Relaxed structures: MgLaSn2

In MgLaSn2, every Sn atom was replaced by Al, Ga or Ge. Each began in the structure of MgLaSn2, and the atoms and the lattice relaxed within its symmetry.

MgLaSn2 (P4/mmm), relaxed in PBEsol (our DFT code):
{"group": "P4/mmm", "cell": {"a": 4.814, "c": 4.49}, "sites": [["La", "1a", 0, 0, 0], ["Mg", "1c", 0.5, 0.5, 0], ["Sn", "2e", 0, 0.5, 0.5]]}

MgLaSn2 (P4/mmm), relaxed in rev-vdW-DF2 (VASP):
{"group": "P4/mmm", "cell": {"a": 4.869, "c": 4.509}, "sites": [["La", "1a", 0, 0, 0], ["Mg", "1c", 0.5, 0.5, 0], ["Sn", "2e", 0, 0.5, 0.5]]}

MgLaSn2 (P4/mmm), relaxed in optPBE-vdW (VASP):
{"group": "P4/mmm", "cell": {"a": 4.924, "c": 4.543}, "sites": [["La", "1a", 0, 0, 0], ["Mg", "1c", 0.5, 0.5, 0], ["Sn", "2e", 0, 0.5, 0.5]]}

MgLaSn2 (P4/mmm), relaxed in SCAN (VASP):
{"group": "P4/mmm", "cell": {"a": 4.877, "c": 4.493}, "sites": [["La", "1a", 0, 0, 0], ["Mg", "1c", 0.5, 0.5, 0], ["Sn", "2e", 0, 0.5, 0.5]]}

MgLaSn2 (P4/mmm), relaxed in HSE06 (our DFT code):
{"group": "P4/mmm", "cell": {"a": 4.833, "c": 4.572}, "sites": [["La", "1a", 0, 0, 0], ["Mg", "1c", 0.5, 0.5, 0], ["Sn", "2e", 0, 0.5, 0.5]]}

MgLaSn2 (P4/mmm), relaxed in optB88-vdW (SIESTA):
{"group": "P4/mmm", "cell": {"a": 4.942, "c": 4.543}, "sites": [["La", "1a", 0, 0, 0], ["Mg", "1c", 0.5, 0.5, 0], ["Sn", "2e", 0, 0.5, 0.5]]}

MgLaAl2 (P4/mmm), unstable to distortion according to a learned potential, relaxed in PBEsol (our DFT code):
{"group": "P4/mmm", "cell": {"a": 4.54, "c": 4.468}, "sites": [["Al", "2e", 0, 0.5, 0.5], ["La", "1a", 0, 0, 0], ["Mg", "1c", 0.5, 0.5, 0]]}

MgLaAl2 (P4/mmm), unstable to distortion according to a learned potential, relaxed in rev-vdW-DF2 (VASP):
{"group": "P4/mmm", "cell": {"a": 4.58, "c": 4.491}, "sites": [["Al", "2e", 0, 0.5, 0.5], ["La", "1a", 0, 0, 0], ["Mg", "1c", 0.5, 0.5, 0]]}

MgLaAl2 (P4/mmm), unstable to distortion according to a learned potential, relaxed in optPBE-vdW (VASP):
{"group": "P4/mmm", "cell": {"a": 4.619, "c": 4.515}, "sites": [["Al", "2e", 0, 0.5, 0.5], ["La", "1a", 0, 0, 0], ["Mg", "1c", 0.5, 0.5, 0]]}

MgLaAl2 (P4/mmm), unstable to distortion according to a learned potential, relaxed in SCAN (VASP):
{"group": "P4/mmm", "cell": {"a": 4.568, "c": 4.502}, "sites": [["Al", "2e", 0, 0.5, 0.5], ["La", "1a", 0, 0, 0], ["Mg", "1c", 0.5, 0.5, 0]]}

MgLaAl2 (P4/mmm), unstable to distortion according to a learned potential, relaxed in HSE06 (our DFT code):
{"group": "P4/mmm", "cell": {"a": 4.579, "c": 4.509}, "sites": [["Al", "2e", 0, 0.5, 0.5], ["La", "1a", 0, 0, 0], ["Mg", "1c", 0.5, 0.5, 0]]}

MgLaAl2 (P4/mmm), unstable to distortion according to a learned potential, relaxed in optB88-vdW (SIESTA):
{"group": "P4/mmm", "cell": {"a": 4.622, "c": 4.516}, "sites": [["Al", "2e", 0, 0.5, 0.5], ["La", "1a", 0, 0, 0], ["Mg", "1c", 0.5, 0.5, 0]]}

MgLaGa2 (P4/mmm), unstable to distortion according to a learned potential, relaxed in PBEsol (our DFT code):
{"group": "P4/mmm", "cell": {"a": 4.568, "c": 4.318}, "sites": [["Ga", "2e", 0, 0.5, 0.5], ["La", "1a", 0, 0, 0], ["Mg", "1c", 0.5, 0.5, 0]]}

MgLaGa2 (P4/mmm), unstable to distortion according to a learned potential, relaxed in rev-vdW-DF2 (VASP):
{"group": "P4/mmm", "cell": {"a": 4.62, "c": 4.341}, "sites": [["Ga", "2e", 0, 0.5, 0.5], ["La", "1a", 0, 0, 0], ["Mg", "1c", 0.5, 0.5, 0]]}

MgLaGa2 (P4/mmm), unstable to distortion according to a learned potential, relaxed in optPBE-vdW (VASP):
{"group": "P4/mmm", "cell": {"a": 4.676, "c": 4.369}, "sites": [["Ga", "2e", 0, 0.5, 0.5], ["La", "1a", 0, 0, 0], ["Mg", "1c", 0.5, 0.5, 0]]}

MgLaGa2 (P4/mmm), unstable to distortion according to a learned potential, relaxed in SCAN (VASP):
{"group": "P4/mmm", "cell": {"a": 4.623, "c": 4.317}, "sites": [["Ga", "2e", 0, 0.5, 0.5], ["La", "1a", 0, 0, 0], ["Mg", "1c", 0.5, 0.5, 0]]}

MgLaGa2 (P4/mmm), unstable to distortion according to a learned potential, relaxed in HSE06 (our DFT code):
{"group": "P4/mmm", "cell": {"a": 4.611, "c": 4.385}, "sites": [["Ga", "2e", 0, 0.5, 0.5], ["La", "1a", 0, 0, 0], ["Mg", "1c", 0.5, 0.5, 0]]}

MgLaGa2 (P4/mmm), unstable to distortion according to a learned potential, relaxed in optB88-vdW (SIESTA):
{"group": "P4/mmm", "cell": {"a": 4.678, "c": 4.359}, "sites": [["Ga", "2e", 0, 0.5, 0.5], ["La", "1a", 0, 0, 0], ["Mg", "1c", 0.5, 0.5, 0]]}

MgLaGe2 (P4/mmm), unstable to distortion according to a learned potential, relaxed in PBEsol (our DFT code):
{"group": "P4/mmm", "cell": {"a": 4.615, "c": 4.161}, "sites": [["Ge", "2e", 0, 0.5, 0.5], ["La", "1a", 0, 0, 0], ["Mg", "1c", 0.5, 0.5, 0]]}

MgLaGe2 (P4/mmm), unstable to distortion according to a learned potential, relaxed in rev-vdW-DF2 (VASP):
{"group": "P4/mmm", "cell": {"a": 4.664, "c": 4.186}, "sites": [["Ge", "2e", 0, 0.5, 0.5], ["La", "1a", 0, 0, 0], ["Mg", "1c", 0.5, 0.5, 0]]}

MgLaGe2 (P4/mmm), unstable to distortion according to a learned potential, relaxed in optPBE-vdW (VASP):
{"group": "P4/mmm", "cell": {"a": 4.714, "c": 4.216}, "sites": [["Ge", "2e", 0, 0.5, 0.5], ["La", "1a", 0, 0, 0], ["Mg", "1c", 0.5, 0.5, 0]]}

MgLaGe2 (P4/mmm), unstable to distortion according to a learned potential, relaxed in SCAN (VASP):
{"group": "P4/mmm", "cell": {"a": 4.648, "c": 4.18}, "sites": [["Ge", "2e", 0, 0.5, 0.5], ["La", "1a", 0, 0, 0], ["Mg", "1c", 0.5, 0.5, 0]]}

MgLaGe2 (P4/mmm), unstable to distortion according to a learned potential, relaxed in HSE06 (our DFT code):
{"group": "P4/mmm", "cell": {"a": 4.649, "c": 4.219}, "sites": [["Ge", "2e", 0, 0.5, 0.5], ["La", "1a", 0, 0, 0], ["Mg", "1c", 0.5, 0.5, 0]]}

MgLaGe2 (P4/mmm), unstable to distortion according to a learned potential, relaxed in optB88-vdW (SIESTA):
{"group": "P4/mmm", "cell": {"a": 4.724, "c": 4.22}, "sites": [["Ge", "2e", 0, 0.5, 0.5], ["La", "1a", 0, 0, 0], ["Mg", "1c", 0.5, 0.5, 0]]}

MgLaGe2 (P4/mmm), held on the lattice of MgLaSn2, relaxed in r2SCAN (our DFT code):
{"group": "P4/mmm", "cell": {"a": 4.881, "c": 4.537}, "sites": [["Ge", "2e", 0, 0.5, 0.5], ["La", "1a", 0, 0, 0], ["Mg", "1c", 0.5, 0.5, 0]]}

MgLaGe2 (P4/mmm), held on the lattice of MgLaSn2, relaxed in PBEsol (our DFT code):
{"group": "P4/mmm", "cell": {"a": 4.814, "c": 4.49}, "sites": [["Ge", "2e", 0, 0.5, 0.5], ["La", "1a", 0, 0, 0], ["Mg", "1c", 0.5, 0.5, 0]]}

MgLaGe2 (P4/mmm), held on the lattice of MgLaSn2, relaxed in rev-vdW-DF2 (VASP):
{"group": "P4/mmm", "cell": {"a": 4.869, "c": 4.509}, "sites": [["Ge", "2e", 0, 0.5, 0.5], ["La", "1a", 0, 0, 0], ["Mg", "1c", 0.5, 0.5, 0]]}

MgLaGe2 (P4/mmm), held on the lattice of MgLaSn2, relaxed in optPBE-vdW (VASP):
{"group": "P4/mmm", "cell": {"a": 4.924, "c": 4.543}, "sites": [["Ge", "2e", 0, 0.5, 0.5], ["La", "1a", 0, 0, 0], ["Mg", "1c", 0.5, 0.5, 0]]}

MgLaGe2 (P4/mmm), held on the lattice of MgLaSn2, relaxed in SCAN (VASP):
{"group": "P4/mmm", "cell": {"a": 4.877, "c": 4.494}, "sites": [["Ge", "2e", 0, 0.5, 0.5], ["La", "1a", 0, 0, 0], ["Mg", "1c", 0.5, 0.5, 0]]}

MgLaGe2 (P4/mmm), held on the lattice of MgLaSn2, relaxed in HSE06 (our DFT code):
{"group": "P4/mmm", "cell": {"a": 4.832, "c": 4.572}, "sites": [["Ge", "2e", 0, 0.5, 0.5], ["La", "1a", 0, 0, 0], ["Mg", "1c", 0.5, 0.5, 0]]}

MgLaGe2 (P4/mmm), held on the lattice of MgLaSn2, relaxed in optB88-vdW (SIESTA):
{"group": "P4/mmm", "cell": {"a": 4.942, "c": 4.543}, "sites": [["Ge", "2e", 0, 0.5, 0.5], ["La", "1a", 0, 0, 0], ["Mg", "1c", 0.5, 0.5, 0]]}
